Computed properties of Mg4IrPdGe2 (P-6m2)

The starting structure is a calculated one from the Open Quantum Materials Database.

How was it computed?
r2SCAN: meta-GGA DFT (our DFT code), gave the structure
HSE06: hybrid DFT (our DFT code), relaxed for itself
PBEsol: plane-wave DFT (our DFT code), relaxed for itself

Computing times, on virtual CPUs of a shared AMD EPYC server
Method | k-points | One run
r2SCAN (our DFT code) | 10×10×4 | 82 s on 1 CPU
PBEsol (our DFT code) | 10×10×4 | 41 s on 1 CPU
r2SCAN-L (VASP) | 10×10×4 | not given
r2SCAN+SOC (our DFT code) | 10×10×4 | 92 s on 2 CPUs
HISS (our DFT code) | 8×8×3 | 64 s on 4 CPUs
HSE06 (our DFT code) | 8×8×3 | 67 s on 4 CPUs
One run is the wall time to compute the 8-atom cell from scratch, at fixed geometry with those k-points, plus any analysis of its bands, orbitals and charges, which differs between methods.

The resistivity is only the part that phonons cause in a perfect, ordered crystal, by the Boltzmann equation with harmonic phonons and no thermal expansion. In tests, half of 74 compounds measured 1.1 to 2 times r2SCAN's value, or 1.2 to 2.1 times PBEsol's, in part from their defects. A quarter measured more, carbides often several times as much, and a few about a third less than was computed. Spin-orbit coupling is left out, and can matter with Ir: in tests with Ta, W, Re, Ir and Pt, leaving it out put the resistivity 4 to 36% low. The mean over directions is the inverse of the mean conductivity, and is near a polycrystal's value. HSE06 tends to make a metal's bands too wide and its moments too large, so a GGA is often nearer to measurement.

Where are the atoms?
The crystal is hexagonal (P-6m2). Its primitive cell in fractional coordinates:
a, b, c = 4.325, 4.325, 8.64 Å; α, β, γ = 90°, 90°, 120°
Mg 0 0 0.3292
Mg 0 0 0.6708
Mg 0.3333 0.6667 0.1614
Mg 0.3333 0.6667 0.8386
Ge 0.6667 0.3333 0
Ge 0.6667 0.3333 0.5
Pd 0.3333 0.6667 0.5
Ir 0 0 0

What does the calculation predict?
Property | r2SCAN | HSE06 | PBEsol
Formation energy (eV/atom) | −0.495 | −0.560 | −0.482
Volume per atom (Å³) | 17.50 | 17.43 | 17.35
Resistivity from phonons at 300 K (mean over directions), in μΩ cm | 9.9 | n/a | 10.6
Bulk modulus (GPa) | n/a | n/a | 97

It has no band gap in r2SCAN. It has none in HISS or HSE06 either.

What is known of its stability?
At 0 K, r2SCAN finds no imaginary vibration in a supercell of 256 atoms.